Orthorhombic PbGe7 from first principles

PbGe7 was modelled from SnGe7 (Amm2; itself made from Ge by substitution) by replacing Sn by Pb.

PBE: plane-wave DFT (GPAW), gave the structure
PET-MAD-S 1.6: machine-learned potential, relaxed for itself
r2SCAN: meta-GGA DFT (VASP), relaxed for itself

Computing times, on virtual CPUs of a shared server
Method | k-points | One run
PBE (GPAW) | 6×4×4 | 4.5 min on 2 CPUs
r2SCAN (VASP) | 6×4×4 | not given
PET-MAD-S 1.6 | n/a | under 1 s on 1 CPU
One run is the wall time to compute the 8-atom cell from scratch, at fixed geometry with those k-points, plus any analysis of its bands, orbitals and charges, which differs between methods.

The crystal is orthorhombic (Amm2). Its primitive cell in JSON:
{"lattice_angstrom": [[4.1864, 0.0, 0.0], [0.0, 4.1926, 5.9833], [0.0, -4.1926, 5.9833]], "species": ["Ge", "Ge", "Ge", "Ge", "Ge", "Ge", "Ge", "Pb"], "fractional": [[0.0, 0.0016, 0.0016], [0.0, 0.6253, 0.1239], [0.5, 0.4918, 0.0202], [0.5, 0.1248, 0.1248], [0.0, 0.4856, 0.4856], [0.0, 0.1239, 0.6253], [0.5, 0.0202, 0.4918], [0.5, 0.6269, 0.6269]]}

At 0 K, PBE finds no imaginary vibration at the zone centre. In PBE it is unstable against its elements.

Method | Formation energy (eV/atom) | Volume per atom (Å³) | Bulk modulus (GPa) | Highest TO phonon at Γ (cm⁻¹)
PBE | 0.104 | 26.25 | 52 | 258
PET-MAD-S 1.6 | 0.103 | 25.35 | 54 | 270
r2SCAN | 0.123 | 25.08 | n/a | 267

It has no band gap in PBE.